Relaxed structures: Y2RhSi2

The outermost plane of Y on both faces of a (100) film of Y2RhSi2 was replaced by Sc, La or Lu. The film has 20 atoms in its cell. They relaxed, at the in-plane lattice that an earlier step gave it.

A (100) film of Y2RhSi2, about 13 Å thick (on the ordered crystal's own axes), relaxed in PBEsol (VASP):
20
Lattice="6.5042 0 0 0 4.403 0 0 0 25.0046" pbc="T T F"
Y 4.936 0 6.533
Si 1.017 2.202 6.574
Rh 3.306 2.202 7.698
Y 1.384 0 8.346
Si 5.774 2.202 8.375
Y 4.59 0 9.846
Si 2.348 2.202 9.959
Rh 6.47 2.202 10.852
Y 1.915 0 11.827
Si 4.034 2.202 11.757
Y 5.167 0 13.178
Si 0.782 2.202 13.247
Rh 3.218 2.202 14.153
Si 5.6 2.202 15.046
Y 1.338 0 15.159
Si 2.522 2.202 16.63
Y 4.636 0 16.658
Rh 0.054 2.202 17.306
Si 4.269 2.202 18.431
Y 1.683 0 18.471

A (100) film of Y2RhSi2, about 13 Å thick (on the ordered crystal's own axes), with Sc for the outermost Y, relaxed in PBEsol (VASP):
20
Lattice="6.5042 0 0 0 4.403 0 0 0 24.9594" pbc="T T F"
Si 1.147 2.202 6.601
Sc 4.754 0 6.741
Rh 3.34 2.202 7.698
Si 5.785 2.202 8.309
Y 1.33 0 8.361
Y 4.599 0 9.831
Si 2.365 2.202 9.937
Rh 6.482 2.202 10.831
Si 4.052 2.202 11.739
Y 1.92 0 11.794
Y 5.172 0 13.165
Si 0.8 2.202 13.221
Rh 3.23 2.202 14.128
Si 5.617 2.202 15.022
Y 1.347 0 15.128
Y 4.582 0 16.599
Si 2.533 2.202 16.65
Rh 0.088 2.202 17.262
Sc 1.502 0 18.218
Si 4.399 2.202 18.358

A (100) film of Y2RhSi2, about 13 Å thick (on the ordered crystal's own axes), with La for the outermost Y, relaxed in PBEsol (VASP):
20
Lattice="6.5042 0 0 0 4.403 0 0 0 24.9594" pbc="T T F"
La 4.889 0 6.351
Si 1.034 2.202 6.547
Rh 3.305 2.202 7.676
Y 1.366 0 8.354
Si 5.788 2.202 8.36
Y 4.588 0 9.808
Si 2.348 2.202 9.949
Rh 6.477 2.202 10.83
Si 4.044 2.202 11.734
Y 1.935 0 11.819
Y 5.187 0 13.141
Si 0.792 2.202 13.225
Rh 3.225 2.202 14.13
Si 5.6 2.202 15.01
Y 1.336 0 15.152
Y 4.618 0 16.605
Si 2.536 2.202 16.599
Rh 0.053 2.202 17.284
Si 4.286 2.202 18.413
La 1.637 0 18.609

A (100) film of Y2RhSi2, about 13 Å thick (on the ordered crystal's own axes), with Lu for the outermost Y, relaxed in PBEsol (VASP):
20
Lattice="6.5042 0 0 0 4.403 0 0 0 24.9594" pbc="T T F"
Lu 4.81 0 6.597
Si 1.07 2.202 6.571
Rh 3.324 2.202 7.676
Y 1.367 0 8.329
Si 5.794 2.202 8.346
Y 4.595 0 9.828
Si 2.363 2.202 9.934
Rh 6.481 2.202 10.827
Si 4.048 2.202 11.736
Y 1.923 0 11.799
Y 5.175 0 13.161
Si 0.796 2.202 13.223
Rh 3.229 2.202 14.132
Si 5.615 2.202 15.026
Y 1.342 0 15.131
Y 4.619 0 16.63
Si 2.542 2.202 16.613
Rh 0.072 2.202 17.283
Lu 1.558 0 18.362
Si 4.322 2.202 18.388
